Relaxed structures: FeIr2Ge

In FeIr2Ge, every Fe atom was replaced by Ti, Mn or Zn. Each began in the structure of FeIr2Ge, and the atoms and the lattice relaxed within its symmetry.

FeIr2Ge (Fm-3m), spin-polarized, unstable to distortion according to a learned potential, relaxed in r2SCAN (VASP):
{"group": "Fm-3m", "cell": {"a": 6.059}, "sites": [["Fe", "4a", 0, 0, 0], ["Ge", "4b", 0, 0, 0.5], ["Ir", "8c", 0.25, 0.25, 0.25]]}

FeIr2Ge (Fm-3m), spin-polarized, unstable to distortion according to a learned potential, relaxed in vdW-DF2 (VASP):
{"group": "Fm-3m", "cell": {"a": 6.269}, "sites": [["Fe", "4a", 0, 0, 0], ["Ge", "4b", 0, 0, 0.5], ["Ir", "8c", 0.25, 0.25, 0.25]]}

TiIr2Ge (Fm-3m), unstable to distortion according to a learned potential, relaxed in PBEsol (GPAW):
{"group": "Fm-3m", "cell": {"a": 6.143}, "sites": [["Ge", "4b", 0, 0, 0.5], ["Ir", "8c", 0.25, 0.25, 0.25], ["Ti", "4a", 0, 0, 0]]}

TiIr2Ge (Fm-3m), unstable to distortion according to a learned potential, relaxed in vdW-DF2 (VASP):
{"group": "Fm-3m", "cell": {"a": 6.403}, "sites": [["Ge", "4b", 0, 0, 0.5], ["Ir", "8c", 0.25, 0.25, 0.25], ["Ti", "4a", 0, 0, 0]]}

MnIr2Ge (Fm-3m), spin-polarized, unstable to distortion according to a learned potential, relaxed in vdW-DF2 (VASP):
{"group": "Fm-3m", "cell": {"a": 6.301}, "sites": [["Ge", "4b", 0, 0, 0.5], ["Ir", "8c", 0.25, 0.25, 0.25], ["Mn", "4a", 0, 0, 0]]}

ZnIr2Ge (Fm-3m), relaxed in vdW-DF2 (VASP):
{"group": "Fm-3m", "cell": {"a": 6.307}, "sites": [["Ge", "4b", 0, 0, 0.5], ["Ir", "8c", 0.25, 0.25, 0.25], ["Zn", "4a", 0, 0, 0]]}

TiIr2Ge (Fm-3m), held on the lattice of FeIr2Ge, relaxed in r2SCAN (VASP):
{"group": "Fm-3m", "cell": {"a": 6.059}, "sites": [["Ge", "4b", 0, 0, 0.5], ["Ir", "8c", 0.25, 0.25, 0.25], ["Ti", "4a", 0, 0, 0]]}

TiIr2Ge (Fm-3m), held on the lattice of FeIr2Ge, relaxed in PBEsol (GPAW):
{"group": "Fm-3m", "cell": {"a": 6.007}, "sites": [["Ge", "4b", 0, 0, 0.5], ["Ir", "8c", 0.25, 0.25, 0.25], ["Ti", "4a", 0, 0, 0]]}

TiIr2Ge (Fm-3m), held on the lattice of FeIr2Ge, relaxed in vdW-DF2 (VASP):
{"group": "Fm-3m", "cell": {"a": 6.269}, "sites": [["Ge", "4b", 0, 0, 0.5], ["Ir", "8c", 0.25, 0.25, 0.25], ["Ti", "4a", 0, 0, 0]]}
